Relaxed structures: TiPd3

In TiPd3, every Pd atom was replaced by Cu or Au. Each began in the structure of TiPd3, and the atoms and the lattice relaxed within its symmetry.

TiPd3 (Pm-3m), relaxed in BLYP (Quantum ESPRESSO):
{"group": "Pm-3m", "cell": {"a": 3.992}, "sites": [["Pd", "3c", 0, 0.5, 0.5], ["Ti", "1a", 0, 0, 0]]}

TiPd3 (Pm-3m), relaxed in mBEEF (VASP):
{"group": "Pm-3m", "cell": {"a": 3.874}, "sites": [["Pd", "3c", 0, 0.5, 0.5], ["Ti", "1a", 0, 0, 0]]}

TiPd3 (Pm-3m), relaxed in r2SCAN+rVV10 (VASP):
{"group": "Pm-3m", "cell": {"a": 3.885}, "sites": [["Pd", "3c", 0, 0.5, 0.5], ["Ti", "1a", 0, 0, 0]]}

TiPd3 (Pm-3m), relaxed in HSE06 (our DFT code):
{"group": "Pm-3m", "cell": {"a": 3.886}, "sites": [["Pd", "3c", 0, 0.5, 0.5], ["Ti", "1a", 0, 0, 0]]}

TiPd3 (Pm-3m), relaxed in HISS (our DFT code):
{"group": "Pm-3m", "cell": {"a": 3.879}, "sites": [["Pd", "3c", 0, 0.5, 0.5], ["Ti", "1a", 0, 0, 0]]}

TiCu3 (Pm-3m), spin-polarized, relaxed in PBEsol (our DFT code):
{"group": "Pm-3m", "cell": {"a": 3.717}, "sites": [["Cu", "3c", 0, 0.5, 0.5], ["Ti", "1a", 0, 0, 0]]}

TiCu3 (Pm-3m), spin-polarized, relaxed in mBEEF (VASP):
{"group": "Pm-3m", "cell": {"a": 3.735}, "sites": [["Cu", "3c", 0, 0.5, 0.5], ["Ti", "1a", 0, 0, 0]]}

TiCu3 (Pm-3m), spin-polarized, relaxed in r2SCAN+rVV10 (VASP):
{"group": "Pm-3m", "cell": {"a": 3.734}, "sites": [["Cu", "3c", 0, 0.5, 0.5], ["Ti", "1a", 0, 0, 0]]}

TiCu3 (Pm-3m), spin-polarized, relaxed in HSE06 (our DFT code) (doubtful):
{"group": "Pm-3m", "cell": {"a": 3.797}, "sites": [["Cu", "3c", 0, 0.5, 0.5], ["Ti", "1a", 0, 0, 0]]}

TiCu3 (Pm-3m), spin-polarized, relaxed in HISS (our DFT code) (doubtful):
{"group": "Pm-3m", "cell": {"a": 3.813}, "sites": [["Cu", "3c", 0, 0.5, 0.5], ["Ti", "1a", 0, 0, 0]]}

TiAu3 (Pm-3m), spin-polarized, relaxed in PBEsol (our DFT code):
{"group": "Pm-3m", "cell": {"a": 4.08}, "sites": [["Au", "3c", 0, 0.5, 0.5], ["Ti", "1a", 0, 0, 0]]}

TiAu3 (Pm-3m), spin-polarized, relaxed in BLYP (Quantum ESPRESSO) (doubtful):
{"group": "Pm-3m", "cell": {"a": 4.235}, "sites": [["Au", "3c", 0, 0.5, 0.5], ["Ti", "1a", 0, 0, 0]]}

TiAu3 (Pm-3m), spin-polarized, relaxed in mBEEF (VASP):
{"group": "Pm-3m", "cell": {"a": 4.086}, "sites": [["Au", "3c", 0, 0.5, 0.5], ["Ti", "1a", 0, 0, 0]]}

TiAu3 (Pm-3m), spin-polarized, relaxed in r2SCAN+rVV10 (VASP):
{"group": "Pm-3m", "cell": {"a": 4.11}, "sites": [["Au", "3c", 0, 0.5, 0.5], ["Ti", "1a", 0, 0, 0]]}

TiAu3 (Pm-3m), spin-polarized, relaxed in HSE06 (our DFT code):
{"group": "Pm-3m", "cell": {"a": 4.134}, "sites": [["Au", "3c", 0, 0.5, 0.5], ["Ti", "1a", 0, 0, 0]]}

TiAu3 (Pm-3m), spin-polarized, relaxed in HISS (our DFT code):
{"group": "Pm-3m", "cell": {"a": 4.136}, "sites": [["Au", "3c", 0, 0.5, 0.5], ["Ti", "1a", 0, 0, 0]]}

TiCu3 (Pm-3m), held on the lattice of TiPd3, spin-polarized, relaxed in r2SCAN (our DFT code):
{"group": "Pm-3m", "cell": {"a": 3.893}, "sites": [["Cu", "3c", 0, 0.5, 0.5], ["Ti", "1a", 0, 0, 0]]}

TiCu3 (Pm-3m), held on the lattice of TiPd3, spin-polarized, relaxed in PBEsol (our DFT code):
{"group": "Pm-3m", "cell": {"a": 3.867}, "sites": [["Cu", "3c", 0, 0.5, 0.5], ["Ti", "1a", 0, 0, 0]]}

TiCu3 (Pm-3m), held on the lattice of TiPd3, spin-polarized, relaxed in mBEEF (VASP):
{"group": "Pm-3m", "cell": {"a": 3.873}, "sites": [["Cu", "3c", 0, 0.5, 0.5], ["Ti", "1a", 0, 0, 0]]}

TiCu3 (Pm-3m), held on the lattice of TiPd3, spin-polarized, relaxed in r2SCAN+rVV10 (VASP):
{"group": "Pm-3m", "cell": {"a": 3.885}, "sites": [["Cu", "3c", 0, 0.5, 0.5], ["Ti", "1a", 0, 0, 0]]}

TiCu3 (Pm-3m), held on the lattice of TiPd3, spin-polarized, relaxed in HSE06 (our DFT code) (doubtful):
{"group": "Pm-3m", "cell": {"a": 3.886}, "sites": [["Cu", "3c", 0, 0.5, 0.5], ["Ti", "1a", 0, 0, 0]]}

TiCu3 (Pm-3m), held on the lattice of TiPd3, spin-polarized, relaxed in HISS (our DFT code) (doubtful):
{"group": "Pm-3m", "cell": {"a": 3.879}, "sites": [["Cu", "3c", 0, 0.5, 0.5], ["Ti", "1a", 0, 0, 0]]}
